La3RhZn3Sn2 (P-62m)

La3RhZn3Sn2 was modelled from La3RhIn3Sn2 (P-62m) by replacing In by Zn.

r2SCAN: meta-GGA DFT (VASP), gave the structure
PBEsol: plane-wave DFT (VASP), relaxed for itself
PET-MAD-S 1.6: machine-learned potential, relaxed for itself

Computing times, on virtual CPUs of a shared AMD EPYC server
Method | k-points | One run
r2SCAN (VASP) | 5×5×7 | 2.9 min on 8 CPUs
PBEsol (VASP) | 5×5×7 | 3.2 min on 2 CPUs
mBEEF (VASP) | 5×5×7 | 9.2 min on 2 CPUs
PET-MAD-S 1.6 | n/a | under 1 s on 1 CPU
One run is the wall time to compute the 9-atom cell from scratch, at fixed geometry with those k-points, plus any analysis of its bands, orbitals and charges, which differs between methods.

The density of states is a broadened average over interpolated bands, and can be 20% or more from the value at the Fermi level itself.

data_La3RhZn3Sn2
_symmetry_space_group_name_H-M 'P-62m'
_symmetry_Int_Tables_number 189
_cell_length_a 7.247
_cell_length_b 7.247
_cell_length_c 4.774
_cell_angle_alpha 90
_cell_angle_beta 90
_cell_angle_gamma 120
loop_
_atom_site_label
_atom_site_fract_x
_atom_site_fract_y
_atom_site_fract_z
Rh1 0 0 0
Zn1 0 0.7876 0.5
Sn1 0.3333 0.6667 0.5
La1 0 0.3814 0

At 0 K, PET-MAD-S 1.6 finds no imaginary vibration in a supercell of 72 atoms.

Property | Method and value
Formation energy (eV/atom) | r2SCAN gives −0.695, PBEsol gives −0.626, PET-MAD-S 1.6 gives −0.682
Volume per atom (Å³) | r2SCAN gives 24.12, PBEsol gives 23.15, PET-MAD-S 1.6 gives 24.23
Bulk modulus (GPa) | PET-MAD-S 1.6 gives 55
Density of states at E_F (states/eV per atom) | r2SCAN gives 0.36, PBEsol gives 0.38

It has no band gap in r2SCAN.